Tetragonal TiMoN2 from first principles

TiMoN2 was built from TiN (Fm-3m) by replacing 50% of the Ti by Hf in an ordered pattern, then replacing Hf by Mo.

How was it computed?
The geometry is from LDA (VASP, 520 eV cutoff) under symmetry constraints. Values from the machine-learned potential PET-OMat-S, r2SCAN (our DFT code) and PBEsol (our DFT code) follow a separate relaxation.

Computing times, on virtual CPUs of a shared Intel Xeon (Granite Rapids) server
Method | k-points | One run
LDA (VASP) | 12×12×8 | not given
PBEsol (our DFT code) | 12×12×8 | 9.5 s on 1 CPU
r2SCAN (our DFT code) | 12×12×8 | 11 s on 1 CPU
PET-OMat-S | n/a | under 1 s on 1 CPU
One run is the wall time to compute the 4-atom cell from scratch, at fixed geometry with those k-points, plus any analysis of its bands, orbitals and charges, which differs between methods.

A machine-learned potential finds that this structure, once disturbed, distorts and gains at least 86 meV per atom. LDA: This metal's shear constants change too much with the k-mesh or smearing to give. The Fermi velocity is from interpolated bands, which at times puts it 10 to 20% too low. The density of states is a broadened average over interpolated bands, and can be 20% or more from the value at the Fermi level itself.

Where are the atoms?
The crystal is tetragonal (P4/mmm). Its primitive cell in fractional coordinates:
a, b, c = 2.986, 2.986, 4.229 Å; α, β, γ = 90°, 90°, 90°
N 0 0 0.5
N 0.5 0.5 0
Mo 0 0 0
Ti 0.5 0.5 0.5

What does the calculation predict?
Property | LDA | PET-OMat-S | r2SCAN | PBEsol
Formation energy (eV/atom) | −1.355 | −0.936 | −1.049 | −1.095
Volume per atom (Å³) | 9.43 | 9.85 | 9.79 | 9.58
Bulk modulus (GPa) | 351 | 281 | 323 | 332
Density of states at E_F (states/eV per atom) | 0.54 | n/a | 0.56 | 0.55
Highest phonon at Γ (cm⁻¹) | n/a | 457 | n/a | 525
Mean Fermi velocity (10⁵ m/s) | 5.7 | n/a | 5.5 | 5.6

It has no band gap in LDA, and the states at the Fermi level are mainly Mo d and Ti d.

What is known of its stability?
At 0 K, LDA in our DFT code finds it unstable, with imaginary vibration at the zone centre (down to 225i cm⁻¹).